Relaxed structures: BaSrTe2

A uniaxial stress strained BaSrTe2 along [11-20]. Positive strain is tensile. Indices refer to the conventional cell of the ordered crystal (R-3m). On the cubic axes of the simpler crystal in which Sr and Ba aren't told apart, [11-20] is of the type <110>. The atoms and the rest of the lattice relaxed, so that the only stress is the imposed one.

BaSrTe2 (R-3m), relaxed in optB86b-vdW (VASP):
{"group": "R-3m", "cell": {"a": 4.821, "c": 23.639}, "sites": [["Ba", "3a", 0, 0, 0], ["Sr", "3b", 0, 0, 0.5], ["Te", "6c", 0, 0, 0.2458]]}

BaSrTe2 (R-3m), relaxed in SG4 (VASP):
{"group": "R-3m", "cell": {"a": 4.789, "c": 23.461}, "sites": [["Ba", "3a", 0, 0, 0], ["Sr", "3b", 0, 0, 0.5], ["Te", "6c", 0, 0, 0.2459]]}

BaSrTe2 (R-3m), relaxed in r2SCAN+D3(BJ)-ATM (our DFT code):
{"group": "R-3m", "cell": {"a": 4.84, "c": 23.741}, "sites": [["Ba", "3a", 0, 0, 0], ["Sr", "3b", 0, 0, 0.5], ["Te", "6c", 0, 0, 0.2457]]}

BaSrTe2 (R-3m), relaxed in PBEsol+D3 (SIESTA):
{"group": "R-3m", "cell": {"a": 4.748, "c": 23.357}, "sites": [["Ba", "3a", 0, 0, 0], ["Sr", "3b", 0, 0, 0.5], ["Te", "6c", 0, 0, 0.2456]]}

BaSrTe2 (R-3m), -1.5% uniaxial strain along [11-20], relaxed in r2SCAN (our DFT code):
{"group": "C2/m", "cell": {"a": 8.457, "b": 4.794, "c": 8.463, "beta": 109.09}, "sites": [["Ba", "2a", 0, 0, 0], ["Sr", "2d", 0, 0.5, 0.5], ["Te", "4i", 0.2455, 0, 0.7371]]}

BaSrTe2 (R-3m), -1.5% uniaxial strain along [11-20], relaxed in PBEsol (our DFT code):
{"group": "C2/m", "cell": {"a": 8.324, "b": 4.718, "c": 8.325, "beta": 109.05}, "sites": [["Ba", "2a", 0, 0, 0], ["Sr", "2d", 0, 0.5, 0.5], ["Te", "4i", 0.2456, 0, 0.7375]]}

BaSrTe2 (R-3m), -1.5% uniaxial strain along [11-20], relaxed in SG4 (VASP):
{"group": "C2/m", "cell": {"a": 8.323, "b": 4.717, "c": 8.322, "beta": 109.04}, "sites": [["Ba", "2a", 0, 0, 0], ["Sr", "2d", 0, 0.5, 0.5], ["Te", "4i", 0.2458, 0, 0.7378]]}

BaSrTe2 (R-3m), -1.5% uniaxial strain along [11-20], relaxed in HSE06 (VASP):
{"group": "C2/m", "cell": {"a": 8.44, "b": 4.784, "c": 8.44, "beta": 109.11}, "sites": [["Ba", "2a", 0, 0, 0], ["Sr", "2d", 0, 0.5, 0.5], ["Te", "4i", 0.2457, 0, 0.7377]]}

BaSrTe2 (R-3m), -1.5% uniaxial strain along [11-20], relaxed in PBEsol+D3 (SIESTA):
{"group": "C2/m", "cell": {"a": 8.254, "b": 4.677, "c": 8.281, "beta": 108.93}, "sites": [["Ba", "2a", 0, 0, 0], ["Sr", "2d", 0, 0.5, 0.5], ["Te", "4i", 0.2454, 0, 0.7369]]}

BaSrTe2 (R-3m), +1.5% uniaxial strain along [11-20], relaxed in r2SCAN (our DFT code):
{"group": "C2/m", "cell": {"a": 8.402, "b": 4.94, "c": 8.41, "beta": 109.79}, "sites": [["Ba", "2a", 0, 0, 0], ["Sr", "2d", 0, 0.5, 0.5], ["Te", "4i", 0.246, 0, 0.7372]]}

BaSrTe2 (R-3m), +1.5% uniaxial strain along [11-20], relaxed in PBEsol (our DFT code):
{"group": "C2/m", "cell": {"a": 8.268, "b": 4.862, "c": 8.27, "beta": 109.86}, "sites": [["Ba", "2a", 0, 0, 0], ["Sr", "2d", 0, 0.5, 0.5], ["Te", "4i", 0.2461, 0, 0.7375]]}

BaSrTe2 (R-3m), +1.5% uniaxial strain along [11-20], relaxed in SG4 (VASP):
{"group": "C2/m", "cell": {"a": 8.267, "b": 4.861, "c": 8.267, "beta": 109.88}, "sites": [["Ba", "2a", 0, 0, 0], ["Sr", "2d", 0, 0.5, 0.5], ["Te", "4i", 0.2462, 0, 0.7378]]}

BaSrTe2 (R-3m), +1.5% uniaxial strain along [11-20], relaxed in HSE06 (VASP):
{"group": "C2/m", "cell": {"a": 8.385, "b": 4.93, "c": 8.387, "beta": 109.8}, "sites": [["Ba", "2a", 0, 0, 0], ["Sr", "2d", 0, 0.5, 0.5], ["Te", "4i", 0.2462, 0, 0.7377]]}

BaSrTe2 (R-3m), +1.5% uniaxial strain along [11-20], relaxed in PBEsol+D3 (SIESTA):
{"group": "C2/m", "cell": {"a": 8.194, "b": 4.819, "c": 8.226, "beta": 109.86}, "sites": [["Ba", "2a", 0, 0, 0], ["Sr", "2d", 0, 0.5, 0.5], ["Te", "4i", 0.2459, 0, 0.737]]}

BaSrTe2 (R-3m), +3% uniaxial strain along [11-20], relaxed in r2SCAN (our DFT code):
{"group": "C2/m", "cell": {"a": 8.374, "b": 5.013, "c": 8.383, "beta": 110.1}, "sites": [["Ba", "2a", 0, 0, 0], ["Sr", "2d", 0, 0.5, 0.5], ["Te", "4i", 0.2463, 0, 0.7372]]}

BaSrTe2 (R-3m), +3% uniaxial strain along [11-20], relaxed in PBEsol (our DFT code):
{"group": "C2/m", "cell": {"a": 8.24, "b": 4.933, "c": 8.243, "beta": 110.23}, "sites": [["Ba", "2a", 0, 0, 0], ["Sr", "2d", 0, 0.5, 0.5], ["Te", "4i", 0.2463, 0, 0.7375]]}

BaSrTe2 (R-3m), +3% uniaxial strain along [11-20], relaxed in optB86b-vdW (VASP):
{"group": "C2/m", "cell": {"a": 8.295, "b": 4.966, "c": 8.303, "beta": 110.23}, "sites": [["Ba", "2a", 0, 0, 0], ["Sr", "2d", 0, 0.5, 0.5], ["Te", "4i", 0.2463, 0, 0.7375]]}

BaSrTe2 (R-3m), +3% uniaxial strain along [11-20], relaxed in SG4 (VASP):
{"group": "C2/m", "cell": {"a": 8.238, "b": 4.933, "c": 8.24, "beta": 110.27}, "sites": [["Ba", "2a", 0, 0, 0], ["Sr", "2d", 0, 0.5, 0.5], ["Te", "4i", 0.2464, 0, 0.7379]]}

BaSrTe2 (R-3m), +3% uniaxial strain along [11-20], relaxed in r2SCAN+D3(BJ)-ATM (our DFT code):
{"group": "C2/m", "cell": {"a": 8.328, "b": 4.986, "c": 8.339, "beta": 110.15}, "sites": [["Ba", "2a", 0, 0, 0], ["Sr", "2d", 0, 0.5, 0.5], ["Te", "4i", 0.2462, 0, 0.7371]]}

BaSrTe2 (R-3m), +3% uniaxial strain along [11-20], relaxed in HSE06 (VASP):
{"group": "C2/m", "cell": {"a": 8.358, "b": 5.003, "c": 8.36, "beta": 110.1}, "sites": [["Ba", "2a", 0, 0, 0], ["Sr", "2d", 0, 0.5, 0.5], ["Te", "4i", 0.2465, 0, 0.7378]]}

BaSrTe2 (R-3m), +3% uniaxial strain along [11-20], relaxed in PBEsol+D3 (SIESTA):
{"group": "C2/m", "cell": {"a": 8.166, "b": 4.89, "c": 8.198, "beta": 110.27}, "sites": [["Ba", "2a", 0, 0, 0], ["Sr", "2d", 0, 0.5, 0.5], ["Te", "4i", 0.2463, 0, 0.7371]]}

BaSrTe2 (R-3m), +3% uniaxial strain along [11-20], other dimensions held, relaxed in r2SCAN (our DFT code):
{"group": "C2/m", "cell": {"a": 8.429, "b": 5.013, "c": 8.437, "beta": 109.45}, "sites": [["Ba", "2a", 0, 0, 0], ["Sr", "2d", 0, 0.5, 0.5], ["Te", "4i", 0.2463, 0, 0.7374]]}

BaSrTe2 (R-3m), +3% uniaxial strain along [11-20], other dimensions held, relaxed in PBEsol (our DFT code):
{"group": "C2/m", "cell": {"a": 8.296, "b": 4.933, "c": 8.298, "beta": 109.47}, "sites": [["Ba", "2a", 0, 0, 0], ["Sr", "2d", 0, 0.5, 0.5], ["Te", "4i", 0.2464, 0, 0.7377]]}

BaSrTe2 (R-3m), +3% uniaxial strain along [11-20], other dimensions held, relaxed in SG4 (VASP):
{"group": "C2/m", "cell": {"a": 8.295, "b": 4.933, "c": 8.295, "beta": 109.47}, "sites": [["Ba", "2a", 0, 0, 0], ["Sr", "2d", 0, 0.5, 0.5], ["Te", "4i", 0.2465, 0, 0.738]]}

BaSrTe2 (R-3m), +3% uniaxial strain along [11-20], other dimensions held, relaxed in HSE06 (VASP):
{"group": "C2/m", "cell": {"a": 8.413, "b": 5.003, "c": 8.414, "beta": 109.47}, "sites": [["Ba", "2a", 0, 0, 0], ["Sr", "2d", 0, 0.5, 0.5], ["Te", "4i", 0.2465, 0, 0.7379]]}

BaSrTe2 (R-3m), +3% uniaxial strain along [11-20], other dimensions held, relaxed in PBEsol+D3 (SIESTA):
{"group": "C2/m", "cell": {"a": 8.223, "b": 4.89, "c": 8.254, "beta": 109.4}, "sites": [["Ba", "2a", 0, 0, 0], ["Sr", "2d", 0, 0.5, 0.5], ["Te", "4i", 0.2461, 0, 0.7371]]}
